Computed properties of Au2LiZn4 (R-3m)

Au2LiZn4 was modelled from Au2CuZn4 (R-3m) by replacing Cu by Li.

How was it computed?
The DFT code relaxed the cell in r2SCAN, with the DFT code's soft PAW datasets, plane waves to 500 eV, Gaussian smearing of 0.1 eV. A copy was also relaxed with PBEsol.

Computing times, on virtual CPUs of a shared Intel Xeon server
Method | k-points | One run
r2SCAN | 10×10×10 | 2.8 min on 1 CPU
PBEsol | 10×10×10 | 1.7 min on 1 CPU
r2SCAN+SOC | 10×10×10 | 4 min on 2 CPUs
HSE06 | 8×8×8 | 75 s on 8 CPUs
One run is the wall time to compute the 7-atom cell from scratch, at fixed geometry with those k-points, plus any analysis of its bands, orbitals and charges, which differs between methods.

The resistivity is only the part that phonons cause in a perfect, ordered crystal, by the Boltzmann equation with harmonic phonons and no thermal expansion. In tests, half of 74 compounds measured 1.1 to 2 times r2SCAN's value, or 1.2 to 2.1 times PBEsol's, in part from their defects. A quarter measured more, carbides often several times as much, and a few about a third less than was computed. Spin-orbit coupling is left out, and can matter with Au: in tests with Ta, W, Re, Ir and Pt, leaving it out put the resistivity 4 to 36% low. The mean over directions is the inverse of the mean conductivity, and is near a polycrystal's value.

Where are the atoms?
data_Au2LiZn4
_symmetry_space_group_name_H-M 'R-3m'
_symmetry_Int_Tables_number 166
_cell_length_a 4.35
_cell_length_b 4.35
_cell_length_c 20.549
_cell_angle_alpha 90
_cell_angle_beta 90
_cell_angle_gamma 120
loop_
_atom_site_label
_atom_site_fract_x
_atom_site_fract_y
_atom_site_fract_z
Li1 0 0 0
Zn1 0 0 0.1291
Zn2 0 0 0.387
Au1 0 0 0.2548

What does the calculation predict?
Formation energy (eV/atom): r2SCAN gives −0.296, PBEsol gives −0.273
Volume per atom (Å³): r2SCAN gives 16.04, PBEsol gives 15.78
Resistivity from phonons at 300 K (mean over directions), in μΩ cm: r2SCAN gives 9.36, PBEsol gives 8.96
Bulk modulus (GPa): PBEsol gives 96

It has no band gap in r2SCAN. It has none in HSE06 either. The machine-learned potential PET-MAD-S 1.6 disagrees on the bulk modulus, giving 64 GPa.

What is known of its stability?
At 0 K, r2SCAN finds no imaginary vibration in a supercell of 448 atoms.